Crystal record: AgNi2Al (Pm)

This crystal was modelled from AgCu2Al (Pm; itself made from Cu by substitution) by replacing Cu by Ni.

How was it computed?
PBEsol: plane-wave DFT (VASP), gave the structure
MACE-MPA-0: machine-learned potential, relaxed for itself

Computing times, on virtual CPUs of a shared Intel Xeon server
Method | k-points | One run
PBEsol (VASP) | 8×13×4 | 2.1 min on 2 CPUs
r2SCAN (VASP) | 8×13×4 | 11 min on 2 CPUs
MACE-MPA-0 | n/a | under 1 s on 1 CPU
One run is the wall time to compute the 8-atom cell from scratch, at fixed geometry with those k-points, plus any analysis of its bands, orbitals and charges, which differs between methods.

The properties listed below are for a state with no moment on Ni. The density of states is a broadened average over interpolated bands, and can be 20% or more from the value at the Fermi level itself.

Where are the atoms?
The crystal is monoclinic, Pm (No. 6), with a = 4.409 Å, b = 2.759 Å, c = 8.621 Å, β = 101.0°. Its sites are Al 1b (0.492, 1/2, 0.987), 1a (0.795, 0, 0.270); Ni 1a (0.967, 0, 0.997), 1b (0.731, 1/2, 0.748), 1a (0.523, 0, 0.511), 1b (0.986, 1/2, 0.494); Ag 1b (0.284, 1/2, 0.252), 1a (0.222, 0, 0.741).

What is known of its stability?
At 0 K, MACE-MPA-0 finds no imaginary vibration in a supercell of 64 atoms.

What does the calculation predict?
Formation energy (eV/atom): PBEsol gives −0.063, MACE-MPA-0 gives −0.045
Volume per atom (Å³): PBEsol gives 12.86, MACE-MPA-0 gives 13.45
Bulk modulus (GPa): MACE-MPA-0 gives 129
Density of states at E_F (states/eV per atom): PBEsol gives 0.83

It has no band gap in PBEsol, and the states at the Fermi level are mainly Ni d.